Relaxed structures: PVS4

Sheets with different numbers of (001) layers were taken from layered PVS4, stacked as in the bulk. Indices refer to the conventional cell of the ordered crystal (C2/m). Each sheet stands free in vacuum, and its atoms and in-plane lattice relaxed.

A sheet of PVS4 (C2/m), 1 layer, spin-polarized, relaxed in rVV10:
12
Lattice="6.6133 -0.0091 0 -3.085 5.8497 0 0 0 16.7675" pbc="T T F"
S 2.099 0.688 6.494
S 3.896 3.662 6.494
S 5.521 0.651 7.025
P 3.628 1.794 7.323
S 0.574 3.64 7.527
V 0.726 1.203 8.384
V 2.802 4.638 8.384
S 2.955 2.201 9.24
P -0.1 4.046 9.445
S -1.993 5.19 9.743
S -0.368 2.178 10.273
S 1.429 5.153 10.273

A sheet of PVS4 (C2/m), 2 layers, spin-polarized, relaxed in rVV10:
24
Lattice="6.6206 -0.0033 0 -3.0833 5.8588 0 0 0 23.0236" pbc="T T F"
S 2.124 0.683 6.482
S 3.921 3.658 6.482
S 5.547 0.645 7.011
P 3.649 1.792 7.315
S 0.594 3.637 7.503
V 0.744 1.195 8.365
V 2.825 4.641 8.365
S 2.974 2.2 9.234
P -0.078 4.043 9.421
S -1.985 5.195 9.705
S -0.345 2.177 10.255
S 1.45 5.148 10.255
S 2.187 0.648 12.768
S 3.981 3.618 12.768
S 5.621 0.601 13.319
P 3.714 1.753 13.603
S 0.662 3.596 13.79
V 0.811 1.155 14.659
V 2.892 4.6 14.659
S 3.042 2.158 15.52
P -0.013 4.004 15.709
S -1.911 5.15 16.012
S -0.284 2.138 16.542
S 1.513 5.113 16.542
